Ti2IrNiSi2 (Pmn21)

The starting structure is that of TiNiSi (Pnma), with 1/2 of the Ni replaced by Ir in one ordered arrangement.

How was it computed?
Structure relaxed by r2SCAN in the program VASP. Also run on that structure: LDA (VASP). Relaxed separately: the machine-learned potential MACE-MPA-0.

Computing times, on virtual CPUs of a shared Intel Xeon server
Method | k-points | One run
r2SCAN (VASP) | 8×5×4 | not given
r2SCAN (GPAW) | 8×5×4 | 6 min on 8 CPUs
LDA (VASP) | 8×5×4 | not given
MACE-MPA-0 | n/a | under 1 s on 1 CPU
One run is the wall time to compute the 12-atom cell from scratch, at fixed geometry with those k-points, plus any analysis of its bands, orbitals and charges, which differs between methods.

The properties listed below are for a state with no moment on Ni. The density of states is a broadened average over interpolated bands, and can be 20% or more from the value at the Fermi level itself.

Where are the atoms?
The crystal is orthorhombic (Pmn21). Its primitive cell in extended XYZ format, in Å:
12
Lattice="3.7347 0 0 0 6.2188 0 0 0 7.1301" pbc="T T T"
Si 0 3.245 4.445
Si 1.867 6.135 2.684
Si 0 0.084 6.249
Si 1.867 2.973 0.88
Ti 0 4.826 1.273
Ti 1.867 4.527 5.849
Ti 0 1.692 2.284
Ti 1.867 1.393 4.838
Ni 0 5.601 4.011
Ni 1.867 0.618 0.446
Ir 1.867 3.777 3.128
Ir 0 2.442 6.693

What does the calculation predict?
Formation energy (eV/atom): r2SCAN gives −0.962, MACE-MPA-0 gives −0.919
Volume per atom (Å³): r2SCAN gives 13.80, MACE-MPA-0 gives 14.05
Bulk modulus (GPa): MACE-MPA-0 gives 179
Density of states within 0.4 eV of E_F (states/eV per atom): r2SCAN gives 0.60, LDA gives 0.66

It has no band gap in r2SCAN, and the states at the Fermi level are mainly Ti d and Ni d.

What is known of its stability?
At 0 K, MACE-MPA-0 finds no imaginary vibration in a supercell of 48 atoms.